Relaxed structures: Ba2Ag2CS

In Ba2Ag2CS, one C atom in 4 was replaced by N, P or As. All runs used one cell of 24 atoms, in which the atoms and the lattice relaxed.

N substituting for C in Ba2Ag2CS (P-6m2), 1 in 4, relaxed in PBEsol (VASP):
{"group": "P-6m2", "cell": {"a": 8.533, "c": 9.049}, "sites": [["Ag", "1b", 0, 0, 0.5], ["Ag", "1c", "1/3", "2/3", 0], ["Ag", "3j", 0.4277, 0.2139, 0], ["Ag", "3k", 0.0143, 0.5072, 0.5], ["Ba", "2i", "2/3", "1/3", 0.2788], ["Ba", "6n", 0.155, 0.31, 0.1943], ["C", "3j", 0.006, 0.503, 0], ["N", "1a", 0, 0, 0], ["S", "1d", "1/3", "2/3", 0.5], ["S", "3k", 0.3314, 0.1657, 0.5]]}

P substituting for C in Ba2Ag2CS (P-6m2), 1 in 4, relaxed in PBEsol (VASP):
{"group": "P-6m2", "cell": {"a": 8.658, "c": 8.783}, "sites": [["Ag", "1b", 0, 0, 0.5], ["Ag", "1c", "1/3", "2/3", 0], ["Ag", "3j", 0.3577, 0.1788, 0], ["Ag", "3k", 0.5001, 0.0001, 0.5], ["Ba", "2i", "2/3", "1/3", 0.2307], ["Ba", "6n", 0.1708, 0.3417, 0.2207], ["C", "3j", 0.0001, 0.5001, 0], ["P", "1a", 0, 0, 0], ["S", "1d", "1/3", "2/3", 0.5], ["S", "3k", 0.332, 0.166, 0.5]]}

As substituting for C in Ba2Ag2CS (P-6m2), 1 in 4, relaxed in PBEsol (VASP):
{"group": "P-6m2", "cell": {"a": 8.697, "c": 8.789}, "sites": [["Ag", "1b", 0, 0, 0.5], ["Ag", "1c", "1/3", "2/3", 0], ["Ag", "3j", 0.366, 0.183, 0], ["Ag", "3k", 0.0006, 0.5003, 0.5], ["As", "1a", 0, 0, 0], ["Ba", "2i", "2/3", "1/3", 0.2355], ["Ba", "6n", 0.1719, 0.3437, 0.221], ["C", "3j", 0.5002, 0.0004, 0], ["S", "1d", "1/3", "2/3", 0.5], ["S", "3k", 0.3318, 0.1659, 0.5]]}
